Tetragonal EuCo9Au4 from first principles

The starting structure is that of NdCo9Ga4 (I4/mcm), with Nd replaced by Eu, and Ga replaced by Au.

VASP relaxed the atoms and the lattice in PBE+U, with PBE PAW potentials (Co, Eu, Au), a 520 eV cutoff, Gaussian smearing of 0.1 eV, U = 6 eV on Eu f and 4×4×4 k-points along the computed cell's own vectors. The spins are collinear and spin–orbit coupling is left out, so no moment has an orbital part. An atom's moment is the part within a sphere round it, so the atoms' moments needn't add up to the cell's. In a test, such moments on V to Ni lay typically 0.2 to 0.4 μB from measured ordered moments. In a test, a search of spin orders like the one below ended with antiparallel spins for three in four known antiferromagnets, and with parallel ones for seven in eight ferromagnets.

Computing times, on virtual CPUs of a shared Intel Xeon server
Method | k-points | Work | Runs | Total CPU time
PBE+U (VASP) | 4×4×4 | 1 cell of 28 atoms, relaxed | 3 | 19 h
A total includes any relaxation, mostly from another method's geometry, and further runs for band edges, spin states, other properties or references, whose cells and meshes can differ.

The PBE+U formation energy is against the pure elements, each relaxed by the same method, and has no fitted corrections. In a test on known compounds, such values lay typically 0.05 eV per atom from measured enthalpies, and over 0.18 in one case of ten.

Property | Method and value
Net spin moment of the 28-atom cell | PBE+U gives 17.03 μB
Formation energy | PBE+U gives 0.073 eV/atom
Volume | PBE+U gives 15.06 Å³ per atom

In PBE+U the state given has antiparallel spins that don't cancel, and no gap or one of under 0.1 eV. Its spins started with sizes of 2.5 μB on Co and 7 μB on Eu. The crystal was first relaxed from a start with the spin of Eu opposed to those of the 3d metals, and one other pattern of signs was then tried at that geometry. The first state is the one given. The other had parallel spins, with a net moment of 44.97 μB for this cell, and lay 10 meV per atom of Co or Eu above it. An order that wasn't tried may lie lower. The relaxation kept the symmetry of the atoms and their starting spins. Any distortions of under 0.02 Å were then averaged out.

As the formation energy is positive, the crystal is unstable against its elements in this method.

The crystal is tetragonal (I4/mcm). Its 28-atom cell in extended XYZ format, in Å:
28
Lattice="-4.2087 4.2087 5.9533 4.2087 -4.2087 5.9533 4.2087 4.2087 -5.9533" pbc="T T T"
Co 1.698 0.449 0
Co 2.51 3.76 5.953
Co 2.51 4.657 0
Co 1.698 -0.449 5.953
Co 0.449 6.719 0
Co 3.76 -2.51 5.953
Co 0.449 1.698 5.953
Co 3.76 2.51 0
Co 5.072 0.863 3.908
Co 3.346 -0.863 3.908
Co -0.863 5.072 3.908
Co 0.863 3.346 3.908
Co -0.863 3.346 2.045
Co 0.863 5.072 2.045
Co 5.072 -0.863 2.045
Co 3.346 0.863 2.045
Co 4.209 0 0
Co 0 4.209 0
Eu 0 0 8.93
Eu 0 0 2.977
Au 5.795 1.587 -1.521
Au -1.587 2.622 4.433
Au 2.622 1.587 4.433
Au 1.587 2.622 -1.521
Au -1.587 2.622 7.474
Au 5.795 1.587 1.521
Au 1.587 2.622 1.521
Au 2.622 1.587 7.474

Spin moments in μB, in the same order of atoms:
PBE+U: 1.79 1.79 1.79 1.79 1.79 1.79 1.79 1.79 1.74 1.74 1.74 1.74 1.74 1.74 1.74 1.74 1.65 1.65 −6.74 −6.74 0.07 0.07 0.07 0.07 0.07 0.07 0.07 0.07